Relaxed structures: Sr3SnO

Superlattices of Sr3SnO and Sr3GeO were built with (110) interfaces. Each has n planes of Sn and then n of Ge, and n was varied. Each stands free: its atoms and lattice relaxed, so the two kinds of layer share one in-plane lattice. The two pure crystals are given unstrained, in the same structure.

Sr3GeO (Pm-3m), unstable to distortion according to a learned potential, relaxed in PBEsol:
{"group": "Pm-3m", "cell": {"a": 4.998}, "sites": [["Ge", "1a", 0, 0, 0], ["O", "1b", 0.5, 0.5, 0.5], ["Sr", "3c", 0, 0.5, 0.5]]}
